Monoclinic Ca3Mn2Zn2As4 from first principles

The starting structure is that of Ca3Cu2Zn2P4 (P-3m1), with Cu replaced by Mn, and P replaced by As.

Method
VASP relaxed the atoms and the lattice in PBE, with PBE PAW potentials (Ca_pv, Mn_pv, Zn, As), a 520 eV cutoff, Gaussian smearing of 0.1 eV and 6×4×2 k-points along the computed cell's own vectors. The spins are collinear and spin–orbit coupling is left out, so no moment has an orbital part. An atom's moment is the part within a sphere round it, so the atoms' moments needn't add up to the cell's. In a test, such moments on V to Ni lay typically 0.2 to 0.4 μB from measured ordered moments. In a test, a search of spin orders like the one below ended with antiparallel spins for three in four known antiferromagnets, and with parallel ones for seven in eight ferromagnets.

Computing times, on virtual CPUs of a shared server
Method | k-points | Work | Runs | Total CPU time
PBE (VASP) | 6×4×2 | 1 cell of 22 atoms, relaxed | 11 | 9.6 h
A total includes any relaxation, mostly from another method's geometry, and further runs for band edges, spin states, other properties or references, whose cells and meshes can differ.

The relaxed crystal lies within 0.1 Å of the higher symmetry P-3m1. In a test of crystals so near a higher symmetry, about one in twenty had stopped over 1 meV per atom short of its minimum. The PBE formation energy is against the pure elements, each relaxed by the same method, and has no fitted corrections. In a test on known compounds, such values lay typically 0.05 eV per atom from measured enthalpies, and over 0.18 in one case of ten. It doesn't show whether the crystal is stable against other compounds.

Structure
The crystal is monoclinic (C2/m). Its 22-atom cell in JSON:
{"lattice_angstrom": [[4.2375, 0.0, 0.0], [0.0, 7.3209, 0.0154], [0.0, 0.0317, 15.4767]], "species": ["Ca", "Ca", "Ca", "Ca", "Ca", "Ca", "Mn", "Mn", "Mn", "Mn", "Zn", "Zn", "Zn", "Zn", "As", "As", "As", "As", "As", "As", "As", "As"], "fractional": [[0.0, 0.0017, 0.2754], [0.0, 0.0, 0.0], [0.0, 0.9983, 0.7246], [0.5, 0.5017, 0.2754], [0.5, 0.5, 0.0], [0.5, 0.4983, 0.7246], [0.5, 0.1661, 0.1399], [0.0, 0.3339, 0.8601], [0.0, 0.6661, 0.1399], [0.5, 0.8339, 0.8601], [0.5, 0.1666, 0.5601], [0.0, 0.3334, 0.4399], [0.0, 0.6666, 0.5601], [0.5, 0.8334, 0.4399], [0.5, 0.1654, 0.8607], [0.0, 0.3346, 0.1393], [0.5, 0.1671, 0.3904], [0.0, 0.3329, 0.6096], [0.0, 0.6654, 0.8607], [0.5, 0.8346, 0.1393], [0.0, 0.6671, 0.3904], [0.5, 0.8329, 0.6096]]}

Spin moments in μB, in the same order of atoms:
PBE: −0.02 −0.04 −0.02 0.02 0.04 0.02 3.35 −3.35 −3.35 3.35 0.00 0.00 0.00 0.00 0.00 0.00 0.00 0.00 0.00 0.00 0.00 0.00

Results
Net spin moment of the 22-atom cell: PBE gives 0.00 μB
Formation energy: PBE gives −0.537 eV/atom
Volume: PBE gives 21.82 Å³ per atom

In PBE the state given has antiparallel spins that cancel, and no gap or one of under 0.1 eV. Its spins started with sizes of 4 μB on Mn. The cell was doubled to hold this order. The crystal was first relaxed from a start with parallel spins, and two other patterns of signs were then tried at that geometry. The lower lay 32 meV per atom of Mn below the first state, so it was relaxed in its turn and is the one given. The first had parallel spins, with a net moment of 15.47 μB for this cell. An order that wasn't tried may lie lower. The relaxation kept the symmetry of the atoms and their starting spins. Any distortions of under 0.02 Å were then averaged out. The crystal started in the space group P-3m1 and ended in C2/m. That change may belong to this one state at 0 K, and need not be seen in a sample.